Crystal record: Li2GdIn4 (Pnma)

The starting structure is that of NdAu2In4 (Pnma), with Nd replaced by Gd, and Au replaced by Li.

Method
VASP relaxed the atoms and the lattice in PBE+U, with PBE PAW potentials (Li_sv, In_d, Gd), a 520 eV cutoff, Gaussian smearing of 0.1 eV, U = 6 eV on Gd f and 2×6×4 k-points along the computed cell's own vectors. The spins are collinear and spin–orbit coupling is left out, so no moment has an orbital part. An atom's moment is the part within a sphere round it, so the atoms' moments needn't add up to the cell's. In a test, a search of spin orders like the one below ended with antiparallel spins for three in four known antiferromagnets, and with parallel ones for seven in eight ferromagnets.

Computing times, on virtual CPUs of a shared server
Method | k-points | Work | Runs | Total CPU time
PBE+U (VASP) | 2×6×4 | 1 cell of 28 atoms, relaxed | 9 | 52 h
A total includes any relaxation, mostly from another method's geometry, and further runs for band edges, spin states, other properties or references, whose cells and meshes can differ.

The PBE+U formation energy is against the pure elements, each relaxed by the same method, and has no fitted corrections. In a test on known compounds, such values lay typically 0.05 eV per atom from measured enthalpies, and over 0.18 in one case of ten. It doesn't show whether the crystal is stable against other compounds.

Results
Net spin moment of the 28-atom cell: PBE+U gives 29.13 μB
Formation energy: PBE+U gives −0.315 eV/atom
Volume: PBE+U gives 22.65 Å³ per atom

In PBE+U the state given has parallel spins, and no gap or one of under 0.1 eV. Its spins started with sizes of 7 μB on Gd. The crystal was first relaxed from a start with parallel spins, and two other patterns of signs were then tried at that geometry. The first state is the one given. The nearest other had antiparallel spins that cancel, and lay 4 meV per atom of Gd above it. So small a difference leaves the true order open. The relaxation kept the symmetry of the atoms and their starting spins. Any distortions of under 0.02 Å were then averaged out.

Structure
The crystal is orthorhombic (Pnma). Its 28-atom cell in extended XYZ format, in Å:
28
Lattice="18.9043 0 0 0 4.7255 0 0 0 7.0979" pbc="T T T"
Li 14.755 1.181 7.051
Li 4.15 3.544 0.046
Li 5.302 1.181 3.595
Li 10.26 1.181 5.369
Li 0.808 1.181 5.278
Li 8.644 3.544 1.729
Li 18.096 3.544 1.82
Li 13.602 3.544 3.502
In 3.645 1.181 1.498
In 8.016 1.181 3.57
In 17.468 1.181 7.076
In 3.585 1.181 5.669
In 13.037 1.181 4.977
In 13.097 1.181 2.051
In 10.084 1.181 1.204
In 1.436 3.544 0.021
In 15.319 3.544 1.429
In 0.631 1.181 2.345
In 8.821 3.544 5.894
In 18.273 3.544 4.753
In 15.26 3.544 5.6
In 10.888 3.544 3.528
In 5.867 3.544 2.12
In 5.807 3.544 5.047
Gd 12.092 3.544 7.083
Gd 16.264 1.181 3.534
Gd 2.64 3.544 3.564
Gd 6.812 1.181 0.015

Spin moments in μB, in the same order of atoms:
PBE+U: 0.00 0.00 0.00 0.00 0.00 0.00 0.00 0.00 −0.01 −0.01 −0.01 −0.02 −0.02 −0.01 0.00 −0.01 −0.02 0.00 0.00 0.00 −0.01 −0.01 −0.02 −0.01 6.97 6.97 6.97 6.97